Relaxed structures: Ru2Co3Si10

Hydrostatic pressure was applied to Ru2Co3Si10. The atoms and the lattice relaxed at each pressure.

Ru2Co3Si10 (R-3m), unstable to distortion according to a learned potential, relaxed in r2SCAN (VASP):
{"group": "R-3m", "cell": {"a": 3.752, "c": 49.522}, "sites": [["Co", "3b", 0, 0, 0.5], ["Co", "6c", 0, 0, 0.3023], ["Ru", "6c", 0, 0, 0.098], ["Si", "6c", 0, 0, 0.0471], ["Si", "6c", 0, 0, 0.1495], ["Si", "6c", 0, 0, 0.2571], ["Si", "6c", 0, 0, 0.3487], ["Si", "6c", 0, 0, 0.4548]]}

Ru2Co3Si10 (R-3m), unstable to distortion according to a learned potential, relaxed in PBEsol (VASP):
{"group": "R-3m", "cell": {"a": 3.756, "c": 49.291}, "sites": [["Co", "3b", 0, 0, 0.5], ["Co", "6c", 0, 0, 0.3023], ["Ru", "6c", 0, 0, 0.098], ["Si", "6c", 0, 0, 0.0471], ["Si", "6c", 0, 0, 0.1497], ["Si", "6c", 0, 0, 0.2567], ["Si", "6c", 0, 0, 0.3489], ["Si", "6c", 0, 0, 0.4545]]}

Ru2Co3Si10 (R-3m), unstable to distortion according to a learned potential, relaxed in AM05 (SIESTA):
{"group": "R-3m", "cell": {"a": 3.757, "c": 49.384}, "sites": [["Co", "3b", 0, 0, 0.5], ["Co", "6c", 0, 0, 0.3024], ["Ru", "6c", 0, 0, 0.098], ["Si", "6c", 0, 0, 0.047], ["Si", "6c", 0, 0, 0.1498], ["Si", "6c", 0, 0, 0.2569], ["Si", "6c", 0, 0, 0.3489], ["Si", "6c", 0, 0, 0.4545]]}

Ru2Co3Si10 (R-3m), at 2.5 GPa, relaxed in r2SCAN (VASP):
{"group": "R-3m", "cell": {"a": 3.735, "c": 49.337}, "sites": [["Co", "3b", 0, 0, 0.5], ["Co", "6c", 0, 0, 0.3023], ["Ru", "6c", 0, 0, 0.098], ["Si", "6c", 0, 0, 0.0471], ["Si", "6c", 0, 0, 0.1496], ["Si", "6c", 0, 0, 0.2571], ["Si", "6c", 0, 0, 0.3487], ["Si", "6c", 0, 0, 0.4548]]}

Ru2Co3Si10 (R-3m), at 2.5 GPa, relaxed in PBEsol (VASP):
{"group": "R-3m", "cell": {"a": 3.738, "c": 49.138}, "sites": [["Co", "3b", 0, 0, 0.5], ["Co", "6c", 0, 0, 0.3023], ["Ru", "6c", 0, 0, 0.0981], ["Si", "6c", 0, 0, 0.0471], ["Si", "6c", 0, 0, 0.1497], ["Si", "6c", 0, 0, 0.2568], ["Si", "6c", 0, 0, 0.3488], ["Si", "6c", 0, 0, 0.4545]]}

Ru2Co3Si10 (R-3m), at 2.5 GPa, relaxed in AM05 (SIESTA):
{"group": "R-3m", "cell": {"a": 3.74, "c": 49.213}, "sites": [["Co", "3b", 0, 0, 0.5], ["Co", "6c", 0, 0, 0.3024], ["Ru", "6c", 0, 0, 0.098], ["Si", "6c", 0, 0, 0.047], ["Si", "6c", 0, 0, 0.1499], ["Si", "6c", 0, 0, 0.2569], ["Si", "6c", 0, 0, 0.3489], ["Si", "6c", 0, 0, 0.4545]]}

Ru2Co3Si10 (R-3m), at 5 GPa, relaxed in r2SCAN (VASP):
{"group": "R-3m", "cell": {"a": 3.72, "c": 49.162}, "sites": [["Co", "3b", 0, 0, 0.5], ["Co", "6c", 0, 0, 0.3023], ["Ru", "6c", 0, 0, 0.0981], ["Si", "6c", 0, 0, 0.0471], ["Si", "6c", 0, 0, 0.1496], ["Si", "6c", 0, 0, 0.2571], ["Si", "6c", 0, 0, 0.3487], ["Si", "6c", 0, 0, 0.4548]]}

Ru2Co3Si10 (R-3m), at 5 GPa, relaxed in PBEsol (VASP):
{"group": "R-3m", "cell": {"a": 3.722, "c": 48.945}, "sites": [["Co", "3b", 0, 0, 0.5], ["Co", "6c", 0, 0, 0.3023], ["Ru", "6c", 0, 0, 0.0981], ["Si", "6c", 0, 0, 0.0472], ["Si", "6c", 0, 0, 0.1498], ["Si", "6c", 0, 0, 0.2568], ["Si", "6c", 0, 0, 0.3488], ["Si", "6c", 0, 0, 0.4545]]}

Ru2Co3Si10 (R-3m), at 5 GPa, relaxed in AM05 (SIESTA):
{"group": "R-3m", "cell": {"a": 3.723, "c": 49.045}, "sites": [["Co", "3b", 0, 0, 0.5], ["Co", "6c", 0, 0, 0.3024], ["Ru", "6c", 0, 0, 0.0981], ["Si", "6c", 0, 0, 0.047], ["Si", "6c", 0, 0, 0.1499], ["Si", "6c", 0, 0, 0.2569], ["Si", "6c", 0, 0, 0.3488], ["Si", "6c", 0, 0, 0.4545]]}

Ru2Co3Si10 (R-3m), at 10 GPa, relaxed in r2SCAN (VASP):
{"group": "R-3m", "cell": {"a": 3.691, "c": 48.837}, "sites": [["Co", "3b", 0, 0, 0.5], ["Co", "6c", 0, 0, 0.3023], ["Ru", "6c", 0, 0, 0.0982], ["Si", "6c", 0, 0, 0.0471], ["Si", "6c", 0, 0, 0.1497], ["Si", "6c", 0, 0, 0.2571], ["Si", "6c", 0, 0, 0.3487], ["Si", "6c", 0, 0, 0.4548]]}

Ru2Co3Si10 (R-3m), at 10 GPa, relaxed in PBEsol (VASP):
{"group": "R-3m", "cell": {"a": 3.692, "c": 48.635}, "sites": [["Co", "3b", 0, 0, 0.5], ["Co", "6c", 0, 0, 0.3023], ["Ru", "6c", 0, 0, 0.0982], ["Si", "6c", 0, 0, 0.0472], ["Si", "6c", 0, 0, 0.1498], ["Si", "6c", 0, 0, 0.2568], ["Si", "6c", 0, 0, 0.3488], ["Si", "6c", 0, 0, 0.4545]]}

Ru2Co3Si10 (R-3m), at 10 GPa, relaxed in AM05 (SIESTA):
{"group": "R-3m", "cell": {"a": 3.693, "c": 48.742}, "sites": [["Co", "3b", 0, 0, 0.5], ["Co", "6c", 0, 0, 0.3023], ["Ru", "6c", 0, 0, 0.0982], ["Si", "6c", 0, 0, 0.047], ["Si", "6c", 0, 0, 0.1499], ["Si", "6c", 0, 0, 0.257], ["Si", "6c", 0, 0, 0.3488], ["Si", "6c", 0, 0, 0.4546]]}
